Relaxed structures: InGa3PSb3

In InGa3PSb3, one Sb atom in 12 (next to 3 Ga and 1 In) was replaced by S, Se or Bi. All runs used one cell of 32 atoms, in which the atoms and the lattice relaxed.

S substituting for Sb (next to 3 Ga and 1 In) in InGa3PSb3 (Amm2), 1 in 12, relaxed in r2SCAN:
32
Lattice="-8.6107 0 0 4.3053 -8.5065 0.0247 0 -0.035 12.1164" pbc="T T T"
Ga 0 -8.46 0.081
In 0 -4.274 0.232
In -4.305 -4.241 0.17
Sb -2.192 -8.491 1.562
Sb 2.192 -8.491 1.562
P -6.431 -4.271 1.666
P -2.179 -4.271 1.666
Ga -6.458 -2.254 2.956
Ga -2.153 -2.254 2.956
Ga -2.22 -6.244 3.05
Ga 2.22 -6.244 3.05
S -4.305 -6.311 4.475
Sb 0 -6.33 4.519
Sb -4.305 -2.258 4.474
Sb 0 -2.163 4.477
Ga -4.305 -4.4 5.968
Ga 0 -4.237 6.082
In -4.305 -8.431 6.209
In -4.305 -0.046 6.229
Sb -6.432 -4.313 7.547
Sb -2.179 -4.313 7.547
P -2.156 -8.512 7.684
P 2.156 -8.512 7.684
Ga -2.146 -6.537 9.039
Ga 2.146 -6.537 9.039
Ga -6.444 -2.023 8.992
Ga -2.167 -2.023 8.992
Sb 0 -2.146 10.52
Sb -4.305 -6.477 10.551
Sb 0 -6.469 10.57
Sb -4.305 -2.054 10.562
Ga 0 -0.055 12.077

S substituting for Sb (next to 3 Ga and 1 In) in InGa3PSb3 (Amm2), 1 in 12, relaxed in PBEsol:
32
Lattice="-8.5736 0 0 4.2868 -8.4754 0.0261 0 -0.037 12.0633" pbc="T T T"
Ga 0 -8.422 0.094
In 0 -4.262 0.239
In -4.287 -4.222 0.165
Sb -2.188 -8.463 1.559
Sb 2.188 -8.463 1.559
P -6.4 -4.257 1.655
P -2.174 -4.257 1.655
Ga -6.429 -2.248 2.942
Ga -2.144 -2.248 2.942
Ga -2.219 -6.223 3.035
Ga 2.219 -6.223 3.035
S -4.287 -6.294 4.45
Sb 0 -6.306 4.502
Sb -4.287 -2.248 4.457
Sb 0 -2.158 4.458
Ga -4.287 -4.391 5.939
Ga 0 -4.22 6.066
In -4.287 -8.399 6.179
In -4.287 -0.045 6.203
Sb -6.399 -4.297 7.52
Sb -2.174 -4.297 7.52
P -2.149 -8.48 7.648
P 2.149 -8.48 7.648
Ga -2.137 -6.513 9.001
Ga 2.137 -6.513 9.001
Ga -6.414 -2.014 8.951
Ga -2.159 -2.014 8.951
Sb -4.287 -6.453 10.506
Sb 0 -6.446 10.526
Sb 0 -2.153 10.472
Sb -4.287 -2.04 10.52
Ga 0 -0.063 12.018

S substituting for Sb (next to 3 Ga and 1 In) in InGa3PSb3 (Amm2), 1 in 12, relaxed in HSE06:
32
Lattice="-8.5986 0 0 4.2993 -8.5245 0.034 0 -0.0482 12.1425" pbc="T T T"
Ga 0 -8.48 0.087
In 0 -4.27 0.232
In -4.299 -4.241 0.171
Sb -2.189 -8.521 1.577
Sb 2.189 -8.521 1.577
P -6.421 -4.278 1.669
P -2.177 -4.278 1.669
Ga -6.448 -2.263 2.968
Ga -2.151 -2.263 2.968
Ga -2.22 -6.261 3.051
Ga 2.22 -6.261 3.051
Sb 0 -6.352 4.538
S -4.299 -6.337 4.511
Sb -4.299 -2.268 4.497
Sb 0 -2.168 4.497
Ga -4.299 -4.419 5.989
Ga 0 -4.254 6.096
In -4.299 -8.453 6.236
In -4.299 -0.046 6.238
Sb -6.423 -4.335 7.571
Sb -2.175 -4.335 7.571
P -2.154 -8.536 7.704
P 2.154 -8.536 7.704
Ga -6.434 -2.038 9.008
Ga -2.165 -2.038 9.008
Ga -2.144 -6.559 9.068
Ga 2.144 -6.559 9.068
Sb 0 -2.165 10.54
Sb -4.299 -6.499 10.592
Sb 0 -6.49 10.609
Sb -4.299 -2.073 10.587
Ga 0 -0.073 12.1

Se substituting for Sb (next to 3 Ga and 1 In) in InGa3PSb3 (Amm2), 1 in 12, relaxed in r2SCAN:
32
Lattice="-8.6242 0 0 4.3121 -8.5339 0.0236 0 -0.0335 12.1606" pbc="T T T"
Ga 0 -8.504 0.058
In -4.312 -4.258 0.169
In 0 -4.273 0.204
Sb -2.183 -8.53 1.552
Sb 2.183 -8.53 1.552
P -6.454 -4.273 1.652
P -2.17 -4.273 1.652
Ga -2.162 -6.263 3.001
Ga 2.162 -6.263 3.001
Ga -6.47 -2.265 2.967
Ga -2.154 -2.265 2.967
Se -4.312 -6.346 4.494
Sb 0 -6.35 4.542
Sb -4.312 -2.252 4.489
Sb 0 -2.177 4.496
Ga -4.312 -4.345 6.052
Ga 0 -4.251 6.098
In -4.312 -8.511 6.282
In -4.312 -0.047 6.251
Sb -2.166 -4.316 7.594
Sb 2.166 -4.316 7.594
P -2.148 -8.546 7.726
P 2.148 -8.546 7.726
Ga -6.455 -2.027 9.038
Ga -2.169 -2.027 9.038
Ga -2.149 -6.559 9.075
Ga 2.149 -6.559 9.075
Sb -4.312 -6.496 10.591
Sb 0 -6.492 10.609
Sb -4.312 -2.074 10.598
Sb 0 -2.131 10.562
Ga 0 -0.045 12.128

Se substituting for Sb (next to 3 Ga and 1 In) in InGa3PSb3 (Amm2), 1 in 12, relaxed in PBEsol:
32
Lattice="-8.5926 0 0 4.2963 -8.4977 0.0253 0 -0.0359 12.1034" pbc="T T T"
Ga 0 -8.463 0.069
In 0 -4.257 0.209
In -4.296 -4.237 0.168
Sb -2.179 -8.495 1.549
Sb 2.179 -8.495 1.549
P -6.429 -4.256 1.64
P -2.164 -4.256 1.64
Ga -2.16 -6.237 2.99
Ga 2.16 -6.237 2.99
Ga -6.446 -2.255 2.952
Ga -2.146 -2.255 2.952
Se -4.296 -6.327 4.471
Sb 0 -6.324 4.521
Sb -4.296 -2.242 4.468
Sb 0 -2.168 4.475
Ga -4.296 -4.333 6.022
Ga 0 -4.232 6.077
In -4.296 -0.047 6.222
In -4.296 -8.474 6.252
Sb -2.161 -4.3 7.564
Sb 2.161 -4.3 7.564
P -2.141 -8.512 7.688
P 2.141 -8.512 7.688
Ga -2.141 -6.533 9.034
Ga 2.141 -6.533 9.034
Ga -6.43 -2.02 8.994
Ga -2.163 -2.02 8.994
Sb -4.296 -6.469 10.542
Sb 0 -2.133 10.51
Sb 0 -6.465 10.561
Sb -4.296 -2.063 10.551
Ga 0 -0.051 12.068

Se substituting for Sb (next to 3 Ga and 1 In) in InGa3PSb3 (Amm2), 1 in 12, relaxed in HSE06:
32
Lattice="-8.6322 0 0 4.3161 -8.5375 0.011 0 -0.0154 12.1775" pbc="T T T"
Ga 0 -8.511 0.036
In -4.316 -4.261 0.167
In 0 -4.279 0.209
Sb -2.183 -8.535 1.539
Sb 2.183 -8.535 1.539
P -6.456 -4.27 1.647
P -2.176 -4.27 1.647
Ga -2.164 -6.268 2.993
Ga 2.164 -6.268 2.993
Ga -6.473 -2.262 2.97
Ga -2.159 -2.262 2.97
Se -4.316 -6.345 4.501
Sb 0 -6.348 4.543
Sb -4.316 -2.236 4.496
Sb 0 -2.166 4.496
Ga -4.316 -4.336 6.052
Ga 0 -4.244 6.097
In -4.316 -8.519 6.279
In -4.316 -0.036 6.264
Sb -2.167 -4.304 7.597
Sb 2.167 -4.304 7.597
P -2.154 -8.533 7.716
P 2.154 -8.533 7.716
Ga -6.465 -2.016 9.048
Ga -2.167 -2.016 9.048
Ga -2.152 -6.547 9.079
Ga 2.152 -6.547 9.079
Sb -4.316 -6.474 10.599
Sb 0 -6.468 10.615
Sb -4.316 -2.066 10.606
Sb 0 -2.122 10.582
Ga 0 -0.027 12.142

Bi substituting for Sb (next to 3 Ga and 1 In) in InGa3PSb3 (Amm2), 1 in 12, relaxed in r2SCAN:
32
Lattice="-8.6215 0 0 4.3107 -8.58 0.001 0 -0.0014 12.1826" pbc="T T T"
Ga -4.311 -8.573 0.006
In 0 -4.278 0.144
In -4.311 -4.293 0.164
Sb -6.457 -0.005 1.514
Sb -2.164 -0.005 1.514
P -2.147 -4.281 1.619
P 2.147 -4.281 1.619
Ga -2.117 -6.298 2.937
Ga 2.117 -6.298 2.937
Ga -6.467 -2.278 2.97
Ga -2.154 -2.278 2.97
Bi -4.311 -6.375 4.512
Sb 0 -6.367 4.509
Sb -4.311 -2.209 4.507
Sb 0 -2.221 4.509
Ga -4.311 -4.251 6.128
Ga 0 -4.294 6.087
In -4.311 0 6.25
In 0 -0.041 6.29
Sb -2.145 -4.286 7.627
Sb 2.145 -4.286 7.627
P -6.457 -0.008 7.734
P -2.165 -0.008 7.734
Ga -2.154 -6.571 9.065
Ga 2.154 -6.571 9.065
Ga -6.466 -2.014 9.072
Ga -2.155 -2.014 9.072
Sb -4.311 -6.505 10.601
Sb 0 -6.507 10.602
Sb -4.311 -2.091 10.598
Sb 0 -2.062 10.601
Ga -4.311 -0.014 12.167

Bi substituting for Sb (next to 3 Ga and 1 In) in InGa3PSb3 (Amm2), 1 in 12, relaxed in PBEsol:
32
Lattice="-8.6005 0 0 4.3002 -8.5421 0.0053 0 -0.0076 12.1412" pbc="T T T"
Ga -4.3 -8.533 0.015
In 0 -4.257 0.149
In -4.3 -4.275 0.171
Sb -6.441 -0.006 1.511
Sb -2.159 -0.006 1.511
P -2.141 -4.262 1.61
P 2.141 -4.262 1.61
Ga -2.11 -6.268 2.928
Ga 2.11 -6.268 2.928
Ga -6.451 -2.269 2.96
Ga -2.149 -2.269 2.96
Bi -4.3 -6.355 4.497
Sb 0 -6.347 4.496
Sb -4.3 -2.201 4.491
Sb 0 -2.21 4.493
Ga 0 -4.276 6.072
Ga -4.3 -4.234 6.114
In -4.3 -0.004 6.233
In 0 -0.044 6.277
Sb -2.139 -4.273 7.605
Sb 2.139 -4.273 7.605
P -6.44 -0.013 7.703
P -2.161 -0.013 7.703
Ga -2.149 -6.546 9.037
Ga 2.149 -6.546 9.037
Ga -6.45 -2.008 9.041
Ga -2.15 -2.008 9.041
Sb -4.3 -6.479 10.567
Sb 0 -6.481 10.568
Sb -4.3 -2.094 10.562
Sb 0 -2.061 10.564
Ga -4.3 -0.019 12.128

Bi substituting for Sb (next to 3 Ga and 1 In) in InGa3PSb3 (Amm2), 1 in 12, relaxed in HSE06:
32
Lattice="-8.6197 0 0 4.3099 -8.5816 0.001 0 -0.0015 12.2046" pbc="T T T"
Ga -4.31 -8.576 0.005
In 0 -4.279 0.145
In -4.31 -4.294 0.163
Sb -6.456 -0.005 1.517
Sb -2.163 -0.005 1.517
P -2.147 -4.282 1.618
P 2.147 -4.282 1.618
Ga -2.117 -6.301 2.944
Ga 2.117 -6.301 2.944
Ga -6.466 -2.276 2.976
Ga -2.154 -2.276 2.976
Bi -4.31 -6.379 4.521
Sb 0 -6.372 4.52
Sb -4.31 -2.206 4.519
Sb 0 -2.218 4.52
Ga -4.31 -4.255 6.136
Ga 0 -4.295 6.099
In -4.31 -0.001 6.261
In 0 -0.039 6.299
Sb -2.146 -4.287 7.64
Sb 2.146 -4.287 7.64
P -6.456 -0.007 7.743
P -2.164 -0.007 7.743
Ga -2.154 -6.57 9.082
Ga 2.154 -6.57 9.082
Ga -6.465 -2.016 9.088
Ga -2.155 -2.016 9.088
Sb -4.31 -6.503 10.623
Sb 0 -6.504 10.624
Sb -4.31 -2.094 10.62
Sb 0 -2.067 10.623
Ga -4.31 -0.013 12.189
